Relaxed structures: MgCdB4C4

In MgCdB4C4, every Cd atom was replaced by Zn, Hg or Pb. Each began in the structure of MgCdB4C4, and the atoms and the lattice relaxed within its symmetry.

MgHgB4C4 (P2/m), held on the lattice of MgCdB4C4, relaxed in PBE (VASP):
{"group": "P2/m", "cell": {"a": 4.671, "b": 2.779, "c": 7.911, "beta": 91.03}, "sites": [["B", "2m", 0.3595, 0, 0.7892], ["B", "2n", 0.1391, 0.5, 0.2388], ["C", "2m", 0.3061, 0, 0.2395], ["C", "2n", 0.1932, 0.5, 0.7988], ["Hg", "1h", 0.5, 0.5, 0.5], ["Mg", "1a", 0, 0, 0]]}
